Relaxed structures: K2ZrO3

Shear strain was applied to K2ZrO3 between [001] and [010]. The strain is the decrease of the right angle between them, in hundredths of a radian. Only the atoms relaxed in the strained cells.

K2ZrO3 (Pnma), +2.25% shear strain between [001] and [010], relaxed in r2SCAN (VASP):
{"group": "P2_1/c", "cell": {"a": 6.961, "b": 5.885, "c": 12.431, "beta": 122.76}, "sites": [["K", "4e", 0.027, 0.7333, 0.915], ["K", "4e", 0.2995, 0.2337, 0.9138], ["O", "4e", 0.1383, 0.6589, 0.2487], ["O", "4e", 0.3535, 0.5136, 0.6214], ["O", "4e", 0.3948, 0.0144, 0.6214], ["Zr", "4e", 0.4082, 0.7235, 0.2498]]}

K2ZrO3 (Pnma), +2.25% shear strain between [001] and [010], relaxed in PBEsol (VASP):
{"group": "P2_1/c", "cell": {"a": 6.92, "b": 5.858, "c": 12.377, "beta": 122.69}, "sites": [["K", "4e", 0.027, 0.7339, 0.9145], ["K", "4e", 0.2997, 0.2343, 0.9139], ["O", "4e", 0.1367, 0.6549, 0.2484], ["O", "4e", 0.3533, 0.516, 0.6211], ["O", "4e", 0.3953, 0.0168, 0.6212], ["Zr", "4e", 0.408, 0.7207, 0.2497]]}

K2ZrO3 (Pnma), +4.5% shear strain between [001] and [010], relaxed in r2SCAN (VASP):
{"group": "P2_1/c", "cell": {"a": 6.962, "b": 5.885, "c": 12.301, "beta": 121.86}, "sites": [["K", "4e", 0.0263, 0.7332, 0.9155], ["K", "4e", 0.2978, 0.2341, 0.9133], ["O", "4e", 0.1371, 0.6587, 0.2474], ["O", "4e", 0.3562, 0.5134, 0.6214], ["O", "4e", 0.3977, 0.0149, 0.6213], ["Zr", "4e", 0.4078, 0.7234, 0.2495]]}

K2ZrO3 (Pnma), +4.5% shear strain between [001] and [010], relaxed in PBEsol (VASP):
{"group": "P2_1/c", "cell": {"a": 6.921, "b": 5.858, "c": 12.248, "beta": 121.79}, "sites": [["K", "4e", 0.0262, 0.7339, 0.9148], ["K", "4e", 0.2986, 0.2346, 0.9136], ["O", "4e", 0.1349, 0.655, 0.2467], ["O", "4e", 0.3566, 0.516, 0.6211], ["O", "4e", 0.3984, 0.0176, 0.6212], ["Zr", "4e", 0.4075, 0.7204, 0.2493]]}

K2ZrO3 (Pnma), +6.75% shear strain between [001] and [010], relaxed in r2SCAN (VASP):
{"group": "P2_1/c", "cell": {"a": 6.965, "b": 5.885, "c": 12.171, "beta": 120.95}, "sites": [["K", "4e", 0.0257, 0.733, 0.9162], ["K", "4e", 0.296, 0.2345, 0.9126], ["O", "4e", 0.1361, 0.6589, 0.2463], ["O", "4e", 0.3588, 0.513, 0.6214], ["O", "4e", 0.4002, 0.0153, 0.6213], ["Zr", "4e", 0.4076, 0.7234, 0.2493]]}

K2ZrO3 (Pnma), +6.75% shear strain between [001] and [010], relaxed in PBEsol (VASP):
{"group": "P2_1/c", "cell": {"a": 6.924, "b": 5.858, "c": 12.119, "beta": 120.89}, "sites": [["K", "4e", 0.0254, 0.7341, 0.915], ["K", "4e", 0.2975, 0.2349, 0.9134], ["O", "4e", 0.1331, 0.6548, 0.2447], ["O", "4e", 0.36, 0.5162, 0.621], ["O", "4e", 0.4017, 0.0186, 0.6213], ["Zr", "4e", 0.407, 0.7199, 0.2488]]}
